Relaxed structures: CdZn3S3Se

In CdZn3S3Se, a fraction x of the Zn atoms was replaced by Mg. Every composition used one cell of 8 atoms with 3 of these sites, and the atoms and the lattice relaxed.

CdZn3S3Se (R3m), relaxed in r2SCAN+rVV10 (VASP):
{"group": "R3m", "cell": {"a": 7.872, "c": 9.595}, "sites": [["Cd", "3a", 0, 0, 0.0071], ["S", "9b", 0.1754, 0.3508, 0.0868], ["Se", "3a", 0, 0, 0.738], ["Zn", "9b", 0.0085, 0.5042, 0.9981]]}

CdZn3S3Se (R3m), relaxed in WC (SIESTA):
{"group": "R3m", "cell": {"a": 7.837, "c": 9.545}, "sites": [["Cd", "3a", 0, 0, 0.0066], ["S", "9b", 0.175, 0.3499, 0.0871], ["Se", "3a", 0, 0, 0.7372], ["Zn", "9b", 0.0106, 0.5053, 0.9982]]}

CdMgZn2S3Se (Cm), relaxed in r2SCAN (VASP):
{"group": "Cm", "cell": {"a": 7.922, "b": 7.962, "c": 5.698, "beta": 90.05}, "sites": [["Cd", "2a", 0.0061, 0, 0.0055], ["Mg", "2a", 0.4925, 0, 0.008], ["S", "2a", 0.2569, 0, 0.7287], ["S", "4b", 0.0003, 0.2563, 0.2685], ["Se", "2a", 0.2431, 0.5, 0.732], ["Zn", "4b", 0.2504, 0.244, 0.4944]]}

CdMgZn2S3Se (Cm), relaxed in PBEsol (VASP):
{"group": "Cm", "cell": {"a": 7.872, "b": 7.917, "c": 5.685, "beta": 90.02}, "sites": [["Cd", "2a", 0.4948, 0.5, 0.0049], ["Mg", "2a", 0.0082, 0.5, 0.009], ["S", "2a", 0.2442, 0.5, 0.7282], ["S", "4b", 0.4991, 0.2452, 0.2693], ["Se", "2a", 0.2568, 0, 0.7307], ["Zn", "4b", 0.2489, 0.2566, 0.4943]]}

CdMgZn2S3Se (Cm), relaxed in r2SCAN+rVV10 (VASP):
{"group": "Cm", "cell": {"a": 7.889, "b": 7.93, "c": 5.688, "beta": 90.05}, "sites": [["Cd", "2a", 0.0058, 0, 0.0056], ["Mg", "2a", 0.4922, 0, 0.008], ["S", "2a", 0.2567, 0, 0.7287], ["S", "4b", 0.0004, 0.2564, 0.2686], ["Se", "2a", 0.2427, 0.5, 0.7318], ["Zn", "4b", 0.2508, 0.2439, 0.4943]]}

CdMgZn2S3Se (Cm), relaxed in WC (SIESTA):
{"group": "Cm", "cell": {"a": 7.875, "b": 7.939, "c": 5.663, "beta": 90.07}, "sites": [["Cd", "2a", 0.4948, 0.5, 0.0074], ["Mg", "2a", 0.0061, 0.5, 0.0075], ["S", "2a", 0.2457, 0.5, 0.7283], ["S", "4b", 0.4996, 0.2458, 0.2704], ["Se", "2a", 0.2543, 0, 0.7281], ["Zn", "4b", 0.25, 0.2582, 0.494]]}

CdMg2ZnS3Se (Cm), relaxed in PBEsol (VASP):
{"group": "Cm", "cell": {"a": 8.079, "b": 8.059, "c": 5.655, "beta": 90.28}, "sites": [["Cd", "2a", 0.4952, 0.5, 0.9959], ["Mg", "4b", 0.2489, 0.2575, 0.5071], ["S", "2a", 0.2373, 0.5, 0.2461], ["S", "4b", 0.4999, 0.2371, 0.7511], ["Se", "2a", 0.2639, 0, 0.2494], ["Zn", "2a", 0.006, 0.5, 0.9922]]}

CdMg2ZnS3Se (Cm), relaxed in r2SCAN+rVV10 (VASP):
{"group": "Cm", "cell": {"a": 8.081, "b": 8.071, "c": 5.656, "beta": 90.28}, "sites": [["Cd", "2a", 0.4947, 0.5, 0.9958], ["Mg", "4b", 0.2493, 0.2571, 0.5069], ["S", "2a", 0.2369, 0.5, 0.249], ["S", "4b", 0.0002, 0.2631, 0.7491], ["Se", "2a", 0.2637, 0, 0.2511], ["Zn", "2a", 0.0056, 0.5, 0.9921]]}

CdMg2ZnS3Se (Cm), relaxed in WC (SIESTA):
{"group": "Cm", "cell": {"a": 8.118, "b": 8.082, "c": 5.647, "beta": 90.35}, "sites": [["Cd", "2a", 0.4941, 0.5, 0.9958], ["Mg", "4b", 0.2488, 0.2564, 0.5072], ["S", "2a", 0.2377, 0.5, 0.2446], ["S", "4b", 0, 0.2626, 0.7533], ["Se", "2a", 0.2636, 0, 0.2463], ["Zn", "2a", 0.007, 0.5, 0.9921]]}

CdMg3S3Se (R3m), relaxed in PBEsol (VASP):
{"group": "R3m", "cell": {"a": 8.153, "c": 9.967}, "sites": [["Cd", "3a", 0, 0, 0.0047], ["Mg", "9b", 0.0096, 0.5048, 0.9983], ["S", "9b", 0.1703, 0.3406, 0.0856], ["Se", "3a", 0, 0, 0.7434]]}

CdMg3S3Se (R3m), relaxed in r2SCAN+rVV10 (VASP):
{"group": "R3m", "cell": {"a": 8.152, "c": 9.96}, "sites": [["Cd", "3a", 0, 0, 0.0051], ["Mg", "9b", 0.0091, 0.5045, 0.9982], ["S", "9b", 0.1712, 0.3425, 0.0858], ["Se", "3a", 0, 0, 0.7427]]}

CdMg3S3Se (R3m), relaxed in WC (SIESTA):
{"group": "R3m", "cell": {"a": 8.19, "c": 10.022}, "sites": [["Cd", "3a", 0, 0, 0.0054], ["Mg", "9b", 0.0087, 0.5043, 0.9981], ["S", "9b", 0.1696, 0.3392, 0.0851], ["Se", "3a", 0, 0, 0.7451]]}
